Relaxed structures: CaLaN4

One point defect at a time was put into CaLaN4: N vacancy (site 1 of 2); N interstitial. The perfect cell has 24 atoms. Its lattice was held, and the atoms relaxed.

CaLaN4 (C2), relaxed in r2SCAN:
{"group": "C2", "cell": {"a": 6.513, "b": 4.039, "c": 6.527, "beta": 103.42}, "sites": [["Ca", "2a", 0, 0.989, 0], ["La", "2b", 0, 0.4086, 0.5], ["N", "4c", 0.1979, 0.8392, 0.7051], ["N", "4c", 0.2003, 0.5735, 0.191]]}

CaLaN4 (C2), relaxed in PBEsol:
{"group": "C2", "cell": {"a": 6.451, "b": 4.002, "c": 6.459, "beta": 103.48}, "sites": [["Ca", "2a", 0, 0.9908, 0], ["La", "2b", 0, 0.406, 0.5], ["N", "4c", 0.1974, 0.838, 0.7048], ["N", "4c", 0.1995, 0.5751, 0.1913]]}

A neutral N vacancy (site 1 of 2) in CaLaN4 (C2), 24-atom cell, relaxed in r2SCAN:
23
Lattice="6.5126 -4.0394 0.0113 -6.5126 -4.0394 -0.0113 1.5263 4.0394 -6.3462" pbc="T T T"
Ca -1.676 -1.988 -6.326
Ca 1.453 -0.088 -6.252
Ca -1.607 1.62 -6.055
N 2.599 -1.727 -5.153
N 5.825 0.268 -5.16
N 2.547 2.263 -5.129
N -0.465 -0.224 -4.641
N 6.305 -0.686 -4.479
N 3.054 -2.717 -4.439
N 3.061 1.356 -4.446
La 0.741 -2.205 -3.427
La -2.414 -0.389 -3.223
La 4.035 -0.41 -3.154
La 0.727 1.567 -3.167
N 1.64 -4.53 -1.882
N 1.745 -0.636 -1.942
N -1.467 -2.714 -1.841
N 4.996 -2.694 -1.826
N 2.092 -3.621 -1.26
N -0.983 -5.802 -1.177
N -4.206 -3.817 -1.179
N -0.981 -1.778 -1.19
Ca 0.056 -0.064 -0.005

A neutral N vacancy (site 1 of 2) in CaLaN4 (C2), 24-atom cell, relaxed in PBEsol:
23
Lattice="6.4508 -4.0025 0.0088 -6.4508 -4.0025 -0.0088 1.5141 4.0025 -6.2795" pbc="T T T"
Ca -1.667 -1.967 -6.256
Ca 1.452 -0.083 -6.19
Ca -1.567 1.595 -5.982
N 2.58 -1.71 -5.101
N 5.763 0.273 -5.103
N 2.514 2.246 -5.071
N -0.451 -0.22 -4.588
N 3.03 -2.697 -4.394
N 6.252 -0.682 -4.435
N 3.035 1.336 -4.398
La 0.725 -2.189 -3.384
La -2.404 -0.397 -3.174
La 4.002 -0.417 -3.125
La 0.725 1.55 -3.136
N 1.61 -4.483 -1.882
N 1.729 -0.634 -1.916
N -1.457 -2.693 -1.829
N 4.95 -2.677 -1.807
N 2.069 -3.565 -1.265
N -0.972 -5.745 -1.16
N -4.157 -3.78 -1.162
N -0.965 -1.753 -1.184
Ca 0.051 -0.058 -0.002

A neutral N interstitial in CaLaN4 (C2), 24-atom cell, relaxed in r2SCAN:
25
Lattice="6.5126 -4.0394 0.0113 -6.5126 -4.0394 -0.0113 1.5263 4.0394 -6.3462" pbc="T T T"
Ca 4.707 1.906 -6.339
Ca 1.59 -3.897 -6.133
N 2.627 -1.655 -5.151
N -0.731 0.247 -5.214
N 2.468 2.336 -5.182
N 5.83 0.279 -5.108
N -0.231 -0.748 -4.696
N 3.098 -2.64 -4.503
N 2.995 1.419 -4.487
N 6.287 -0.697 -4.435
La 0.814 -2.393 -3.226
La -2.576 -0.379 -3.231
La 4.068 -0.241 -3.201
La 0.704 1.544 -3.142
N 1.691 -4.783 -1.891
N 4.753 -2.465 -1.949
N -0.354 -0.54 -1.95
N -1.396 -2.574 -1.828
N 2.017 -0.81 -1.835
N -1.136 -5.719 -1.255
N 2.218 -3.818 -1.257
N -4.152 -3.839 -1.209
N -1.035 -1.415 -1.236
Ca 0.049 -4.064 -0.056
Ca -3.195 -2.038 -0.047

A neutral N interstitial in CaLaN4 (C2), 24-atom cell, relaxed in PBEsol:
25
Lattice="6.4508 -4.0025 0.0088 -6.4508 -4.0025 -0.0088 1.5141 4.0025 -6.2795" pbc="T T T"
Ca 1.566 -3.836 -6.066
N -0.733 0.246 -5.153
N 2.612 -1.612 -5.085
N 5.766 0.277 -5.051
N 2.439 2.322 -5.131
N -0.23 -0.754 -4.633
N 3.081 -2.607 -4.459
N 6.232 -0.701 -4.389
N 2.971 1.408 -4.444
La 0.806 -2.389 -3.199
La -2.535 -0.38 -3.203
La 4.034 -0.247 -3.156
La 0.697 1.508 -3.106
N 1.677 -4.743 -1.874
N 4.716 -2.465 -1.944
N -0.315 -0.541 -1.928
N -1.374 -2.568 -1.806
N 1.973 -0.797 -1.815
N -1.11 -5.672 -1.247
N -4.122 -3.793 -1.189
N 2.194 -3.772 -1.249
N -1.053 -1.387 -1.231
Ca 0.027 -4.022 -0.059
Ca 3.16 -2.109 0.003
Ca -3.152 -2.011 -0.046
